Relaxed structures: Pb5S4Te

One point defect at a time was put into Pb5S4Te: Te-on-S antisite; Pb vacancy (next to 4 S and 2 Te). The perfect cell has 30 atoms. Its lattice was held, and the atoms relaxed.

A neutral Te-on-S antisite in Pb5S4Te (I4/m), 30-atom cell, relaxed in PBEsol (Quantum ESPRESSO):
30
Lattice="-9.491 0 0 0 -9.491 0 4.7455 4.7455 9.0652" pbc="T T T"
Pb -7.732 -5.765 0.002
Te -4.754 -4.737 -0.001
Pb -0.009 -0.002 0.001
S -1.021 -6.672 0.059
S -3.663 -7.66 3.022
Pb -1.013 -6.534 3.022
S -7.603 -5.7 3.022
Pb -4.681 -4.885 3.022
S -1.992 -3.77 3.022
Pb 0.857 -3.052 3.022
Te -5.764 -1.925 3.022
Pb -2.83 -0.995 3.022
Te 0.121 0.023 3.022
Pb -6.487 1.155 3.022
Pb 1.759 -5.765 6.041
Te -4.754 -4.737 6.044
Pb -0.009 -0.002 6.043
Pb -3.722 1.758 6.048
S -1.021 2.819 5.985
Pb -1.787 -3.694 6.059
S 1.004 -2.825 6.062
S -2.816 -1.015 6.057
S 2.831 1.035 6.056
Pb -5.803 -1.749 6.189
Pb -1.058 2.997 8.92
Pb 2.958 1.052 9.049
S -3.742 1.921 9.046
S -1.915 -3.71 9.053
Pb 1.024 -2.988 9.061
S 1.93 3.73 9.051

A neutral Pb vacancy (next to 4 S and 2 Te) in Pb5S4Te (I4/m), 30-atom cell, relaxed in PBEsol (Quantum ESPRESSO):
{"group": "I4/m", "cell": {"a": 9.491, "c": 18.13}, "sites": [["Pb", "4e", 0, 0, 0.3236], ["Pb", "8h", 0.1118, 0.685, 0.5], ["Pb", "16i", 0.108, 0.6879, 0.1646], ["S", "8h", 0.1062, 0.6768, 0], ["S", "16i", 0.1068, 0.7025, 0.3325], ["Te", "2b", 0, 0, 0.5], ["Te", "4e", 0, 0, 0.1466]]}
